Relaxed structures: Al2BAs3

Films of Al2BAs3 with (11-20) faces were cut to different thicknesses. Each has the bulk's composition, and bare surfaces. Indices refer to the conventional cell of the ordered crystal (P3m1). On the cubic axes of the simpler crystal in which B and Al aren't told apart, (11-20) is of the type {110}. The in-plane lattice was held at the bulk's, and all atoms relaxed.

The (11-20) surface of Al2BAs3 (P3m1), 3.8 Å film, relaxed in PBE (GPAW):
12
Lattice="9.5737 0 0 0 6.6557 0 0 0 14.9213" pbc="T T F"
As 2.182 3.655 6.128
As 8.428 1.13 6.163
As 5.728 5.763 6.822
B 6.638 0.937 7.156
Al 0.008 3.055 7.171
Al 3.343 5.427 7.372
Al 3.343 2.099 7.549
B 6.638 4.265 7.766
Al 0.008 6.383 7.75
As 5.728 2.435 8.1
As 2.182 0.327 8.794
As 8.428 4.458 8.759

The (11-20) surface of Al2BAs3 (P3m1), 5.8 Å film, relaxed in PBE (GPAW):
18
Lattice="9.5737 0 0 0 6.6557 0 0 0 16.8427" pbc="T T F"
As 8.396 1.097 6.147
As 2.455 3.217 6.098
Al 0.069 3.073 6.76
Al 3.215 5.336 6.928
As 5.718 5.775 7.145
B 6.829 0.938 7.522
As 2.057 0.212 8.421
Al 9.061 0.361 8.421
Al 3.171 2.468 8.421
As 5.686 2.451 8.421
B 6.586 4.32 8.421
As 8.633 4.56 8.421
B 6.829 0.938 9.321
As 5.718 5.775 9.698
Al 3.215 5.336 9.915
Al 0.069 3.073 10.082
As 8.396 1.097 10.696
As 2.455 3.217 10.745

The (11-20) surface of Al2BAs3 (P3m1), 7.7 Å film, relaxed in PBE (GPAW):
24
Lattice="9.5737 0 0 0 6.6557 0 0 0 18.764" pbc="T T F"
As 2.412 3.296 6.043
As 8.374 1.067 6.132
As 5.881 5.638 6.75
Al 0.053 3.088 6.821
Al 3.432 5.317 6.959
B 6.598 0.948 7.163
Al 9.348 0.128 8.22
Al 3.196 2.379 8.219
As 2.254 0.134 8.462
As 5.744 2.307 8.48
B 6.42 4.474 8.497
As 8.518 4.504 8.474
B 6.42 1.146 10.267
As 8.518 1.176 10.29
As 2.254 3.462 10.302
As 5.744 5.635 10.284
Al 9.348 3.456 10.544
Al 3.196 5.707 10.545
B 6.598 4.276 11.601
Al 3.432 1.989 11.805
Al 0.053 6.415 11.943
As 5.881 2.31 12.014
As 8.374 4.395 12.632
As 2.412 6.623 12.721
